Relaxed structures: BaAu2AgGa

Films of BaAu2AgGa with (100) faces were cut to different thicknesses. Each has the bulk's composition, and bare surfaces. The in-plane lattice was held at the bulk's, and all atoms relaxed.

The (100) surface of BaAu2AgGa (I-4m2), 4.4 Å film, relaxed in r2SCAN:
10
Lattice="11.7521 0 0 0 4.508 0 0 0 15.217" pbc="T T F"
Ag 9.447 0 5.528
Au 10.944 2.254 6.374
Ba 4.941 2.254 6.597
Ga 8.453 2.254 6.869
Au 7.348 0 7.372
Au 1.471 2.254 7.845
Ga 2.577 0 8.348
Ba 10.817 0 8.62
Au 5.068 0 8.843
Ag 3.571 2.254 9.689

The (100) surface of BaAu2AgGa (I-4m2), 4.4 Å film, relaxed in PBEsol:
10
Lattice="11.731 0 0 0 4.4341 0 0 0 15.217" pbc="T T F"
Ag 9.435 0 5.541
Au 10.959 2.217 6.332
Ba 4.926 2.217 6.663
Ga 8.432 2.217 6.759
Au 7.306 0 7.356
Au 1.441 2.217 7.861
Ga 2.567 0 8.458
Ba 10.792 0 8.554
Au 5.094 0 8.884
Ag 3.569 2.217 9.676

The (100) surface of BaAu2AgGa (I-4m2), 6.7 Å film, relaxed in r2SCAN:
15
Lattice="11.7521 0 0 0 4.508 0 0 0 17.4339" pbc="T T F"
Ag 8.782 0 6.399
Au 1.418 2.254 6.493
Ba 5.912 2.254 6.538
Ga 2.868 0 6.735
Au 10.382 2.254 6.676
Au 4.576 0 8.717
Au 7.303 0 8.717
Ba 11.669 0 8.717
Ag 3.009 2.254 8.717
Ga 8.736 2.254 8.717
Ga 2.868 0 10.699
Au 10.382 2.254 10.757
Au 1.418 2.254 10.941
Ba 5.912 2.254 10.896
Ag 8.782 0 11.034

The (100) surface of BaAu2AgGa (I-4m2), 6.7 Å film, relaxed in PBEsol:
15
Lattice="11.731 0 0 0 4.4341 0 0 0 17.4339" pbc="T T F"
Ag 8.785 0 6.464
Au 1.391 2.217 6.525
Ba 5.908 2.217 6.584
Au 10.382 2.217 6.672
Ga 2.837 0 6.778
Au 4.588 0 8.717
Au 7.277 0 8.717
Ba 11.64 0 8.717
Ag 3.003 2.217 8.717
Ga 8.736 2.217 8.717
Ga 2.837 0 10.656
Au 10.382 2.217 10.761
Au 1.391 2.217 10.909
Ba 5.908 2.217 10.85
Ag 8.785 0 10.97

The (100) surface of BaAu2AgGa (I-4m2), 8.9 Å film, relaxed in r2SCAN:
20
Lattice="11.7521 0 0 0 4.508 0 0 0 19.6509" pbc="T T F"
Ag 8.997 0 6.419
Au 1.571 2.254 6.522
Ba 5.643 2.254 6.514
Ga 2.825 0 6.641
Au 10.568 2.254 6.718
Au 7.18 0 8.422
Ga 8.729 2.254 8.568
Au 4.42 0 8.73
Ba 0.059 0 8.793
Ag 2.892 2.254 8.986
Ag 8.768 0 10.665
Ba 5.936 2.254 10.858
Au 10.296 2.254 10.92
Ga 2.853 0 11.083
Au 1.304 2.254 11.228
Au 4.692 0 12.933
Ga 8.701 2.254 13.01
Au 7.447 0 13.129
Ba 11.519 0 13.137
Ag 3.121 2.254 13.231

The (100) surface of BaAu2AgGa (I-4m2), 8.9 Å film, relaxed in PBEsol:
20
Lattice="11.731 0 0 0 4.4341 0 0 0 19.6509" pbc="T T F"
Au 1.577 2.217 6.548
Ag 9.027 0 6.583
Ba 5.574 2.217 6.599
Ga 2.838 0 6.722
Au 10.606 2.217 6.708
Au 7.108 0 8.44
Ga 8.717 2.217 8.537
Ba 0.078 0 8.794
Au 4.403 0 8.827
Ag 2.863 2.217 9.008
Ag 8.728 0 10.643
Au 10.269 2.217 10.824
Ba 5.943 2.217 10.857
Ga 2.852 0 11.114
Au 1.242 2.217 11.211
Au 4.74 0 12.943
Ga 8.703 2.217 12.928
Au 7.442 0 13.103
Ba 11.439 0 13.052
Ag 3.161 2.217 13.068
